Relaxed structures: Au5Ag

One point defect at a time was put into Au5Ag: Ag vacancy; N interstitial; C interstitial. The perfect cell has 24 atoms. Its lattice was held, and the atoms relaxed.

A neutral Ag vacancy in Au5Ag (P4/mmm), 24-atom cell, relaxed in r2SCAN:
{"group": "I4/mmm", "cell": {"a": 5.847, "c": 24.539}, "sites": [["Ag", "2b", 0, 0, 0.5], ["Ag", "4c", 0, 0.5, 0], ["Au", "4e", 0, 0, 0.1655], ["Au", "4e", 0, 0, 0.3334], ["Au", "8f", 0.25, 0.25, 0.25], ["Au", "8g", 0, 0.5, 0.1654], ["Au", "16m", 0.2469, 0.2469, 0.0811]]}

A neutral Ag vacancy in Au5Ag (P4/mmm), 24-atom cell, relaxed in PBEsol:
{"group": "I4/mmm", "cell": {"a": 5.777, "c": 24.356}, "sites": [["Ag", "2b", 0, 0, 0.5], ["Ag", "4c", 0, 0.5, 0], ["Au", "4e", 0, 0, 0.1655], ["Au", "4e", 0, 0, 0.3336], ["Au", "8f", 0.25, 0.25, 0.25], ["Au", "8g", 0, 0.5, 0.1653], ["Au", "16m", 0.2472, 0.2472, 0.081]]}

A neutral N interstitial in Au5Ag (P4/mmm), 24-atom cell, relaxed in r2SCAN:
{"group": "I4/mmm", "cell": {"a": 5.847, "c": 24.539}, "sites": [["Ag", "8h", 0.235, 0.235, 0.5], ["Au", "4d", 0, 0.5, 0.25], ["Au", "4e", 0, 0, 0.0896], ["Au", "4e", 0, 0, 0.2498], ["Au", "4e", 0, 0, 0.414], ["Au", "8g", 0, 0.5, 0.0844], ["Au", "16m", 0.2488, 0.2488, 0.3317], ["N", "2a", 0, 0, 0]]}

A neutral N interstitial in Au5Ag (P4/mmm), 24-atom cell, relaxed in PBEsol:
{"group": "I4/mmm", "cell": {"a": 5.777, "c": 24.356}, "sites": [["Ag", "8h", 0.2357, 0.2357, 0.5], ["Au", "4d", 0, 0.5, 0.25], ["Au", "4e", 0, 0, 0.0891], ["Au", "4e", 0, 0, 0.2496], ["Au", "4e", 0, 0, 0.414], ["Au", "8g", 0, 0.5, 0.084], ["Au", "16m", 0.2488, 0.2488, 0.3318], ["N", "2a", 0, 0, 0]]}

A neutral C interstitial in Au5Ag (P4/mmm), 24-atom cell, relaxed in r2SCAN:
{"group": "I4mm", "cell": {"a": 5.847, "c": 24.539}, "sites": [["Ag", "8c", 0.2487, 0.2487, 0.2521], ["Au", "2a", 0, 0, 0.1706], ["Au", "2a", 0, 0, 0.3332], ["Au", "2a", 0, 0, 0.4941], ["Au", "2a", 0, 0, 0.6733], ["Au", "2a", 0, 0, 0.8321], ["Au", "2a", 0, 0, 0.9969], ["Au", "4b", 0, 0.5, 0.1703], ["Au", "4b", 0, 0.5, 0.3326], ["Au", "4b", 0, 0.5, 0.4975], ["Au", "8c", 0.2395, 0.2395, 0.0834], ["Au", "8c", 0.2486, 0.2486, 0.9144], ["C", "2a", 0, 0, 0.5831]]}

A neutral C interstitial in Au5Ag (P4/mmm), 24-atom cell, relaxed in PBEsol:
{"group": "I4mm", "cell": {"a": 5.777, "c": 24.356}, "sites": [["Ag", "8c", 0.2488, 0.2488, 0.2519], ["Au", "2a", 0, 0, 0.1707], ["Au", "2a", 0, 0, 0.333], ["Au", "2a", 0, 0, 0.4946], ["Au", "2a", 0, 0, 0.6729], ["Au", "2a", 0, 0, 0.832], ["Au", "2a", 0, 0, 0.9968], ["Au", "4b", 0, 0.5, 0.1698], ["Au", "4b", 0, 0.5, 0.3325], ["Au", "4b", 0, 0.5, 0.498], ["Au", "8c", 0.2399, 0.2399, 0.0836], ["Au", "8c", 0.2488, 0.2488, 0.9144], ["C", "2a", 0, 0, 0.5833]]}
